Ag3AuAl (Cm)

This crystal was modelled from Au4Al (I4/m) by replacing 75% of the Au by Ag in an ordered pattern.

Method
The DFT code relaxed the cell in PBEsol, with the DFT code's soft PAW datasets, plane waves to 420 eV, Gaussian smearing of 0.1 eV. A copy was also relaxed with the hybrid HISS and the machine-learned potential PET-OMAD-S.

Computing times, on virtual CPUs of a shared Intel Xeon server
Method | k-points | One run
PBEsol | 13×13×13 | 5 min on 2 CPUs
HISS | 11×11×11 | 9.4 min on 16 CPUs
PET-OMAD-S | n/a | under 1 s on 1 CPU
One run is the wall time to compute the 5-atom cell from scratch, at fixed geometry with those k-points, plus any analysis of its bands, orbitals and charges, which differs between methods.

HISS tends to make a metal's bands too wide and its moments too large, so a GGA is often nearer to measurement. HISS is a doubly range-separated hybrid on PBE, with exact exchange only at middle range. The density of states is a broadened average over interpolated bands, and can be 20% or more from the value at the Fermi level itself.

Properties
Property | PBEsol | HISS | PET-OMAD-S
Formation energy (eV/atom) | −0.133 | n/a | −0.120
Volume per atom (Å³) | 16.39 | 17.08 | 16.34
Bulk modulus (GPa) | n/a | n/a | 116
Density of states within 0.4 eV of E_F (states/eV per atom) | 0.28 | 0.23 | n/a

It has no band gap in PBEsol. It has none in HISS either. The force field EAM has no result, as it relaxes the crystal to another structure.

Stability
At 0 K, PBEsol finds no imaginary vibration at the zone centre. Its PBEsol energy of mixing from Au4Al and Ag4Al in the I4/m structure is −24 meV/atom.

Structure
The crystal is monoclinic (Cm). Its primitive cell in POSCAR format:
Ag3AuAl
1.0
-3.5932 3.2669 1.5295
3.5932 -3.2669 1.5295
4.0757 3.7481 -1.5295
Al Ag Au
1 3 1
Direct
0.003 0.994 0.9971
0.2032 0.4134 0.6165
0.7929 0.5905 0.3834
0.4137 0.7809 0.1946
0.5872 0.2211 0.8084